Relaxed structures: PdF2

Films of PdF2 with (001) faces were cut to different thicknesses. Each has the bulk's composition, and bare surfaces. The in-plane lattice was held at the bulk's, and all atoms relaxed.

PdF2 (Pa-3), relaxed in PBEsol (Quantum ESPRESSO):
{"group": "Pa-3", "cell": {"a": 5.276}, "sites": [["F", "8c", 0.1591, 0.6591, 0.8409], ["Pd", "4a", 0, 0, 0]]}

The (001) surface of PdF2 (Pa-3), 5.3 Å film, relaxed in PBEsol (Quantum ESPRESSO) (doubtful: the cells may differ in a second way, such as a distortion that only some of them made, so their differences needn't come from the stated change):
12
Lattice="5.276 0 0 0 5.276 0 0 0 17.307" pbc="T T F"
F 4.267 1.62 6.545
F 3.647 4.258 6.545
Pd 5.264 0.001 7.135
Pd 2.65 2.639 7.135
F 1.628 1.017 7.708
F 1.01 3.655 7.708
F 4.266 1.017 9.599
F 3.648 3.655 9.599
Pd 2.626 0.001 10.172
Pd 0.012 2.639 10.172
F 1.629 1.62 10.762
F 1.009 4.258 10.762

The (001) surface of PdF2 (Pa-3), 7.9 Å film, relaxed in PBEsol (Quantum ESPRESSO) (doubtful: the cells may differ in a second way, such as a distortion that only some of them made, so their differences needn't come from the stated change):
18
Lattice="5.276 0 0 0 5.276 0 0 0 19.9394" pbc="T T F"
F 4.263 1.532 6.343
F 3.651 4.17 6.343
Pd 2.652 2.555 6.942
Pd 5.262 5.193 6.942
F 1.624 0.938 7.524
F 1.015 3.576 7.524
F 4.275 1.009 9.371
F 3.639 3.647 9.371
Pd 2.638 0 9.97
Pd 0 2.638 9.97
F 1.637 1.629 10.568
F 1.001 4.267 10.568
F 4.262 1.701 12.415
F 3.653 4.339 12.415
Pd 0.014 0.083 12.997
Pd 2.625 2.721 12.997
F 1.625 1.106 13.596
F 1.013 3.744 13.596

The (001) surface of PdF2 (Pa-3), 10.5 Å film, relaxed in PBEsol (Quantum ESPRESSO) (doubtful: the cells may differ in a second way, such as a distortion that only some of them made, so their differences needn't come from the stated change):
24
Lattice="5.276 0 0 0 5.276 0 0 0 22.5715" pbc="T T F"
F 4.263 1.589 6.16
F 3.651 4.227 6.16
Pd 2.652 2.611 6.759
Pd 5.263 5.249 6.759
F 1.624 0.993 7.342
F 1.014 3.631 7.342
F 4.272 1.04 9.175
F 3.642 3.678 9.175
Pd 2.639 0.028 9.783
Pd 5.275 2.666 9.783
F 1.633 1.653 10.392
F 1.005 4.291 10.392
F 4.271 1.653 12.18
F 3.643 4.291 12.18
Pd 0.001 0.028 12.789
Pd 2.637 2.666 12.789
F 1.634 1.04 13.397
F 1.004 3.678 13.397
F 4.262 0.993 15.229
F 3.652 3.631 15.229
Pd 0.014 2.611 15.813
Pd 2.625 5.249 15.813
F 1.625 1.589 16.412
F 1.013 4.227 16.412
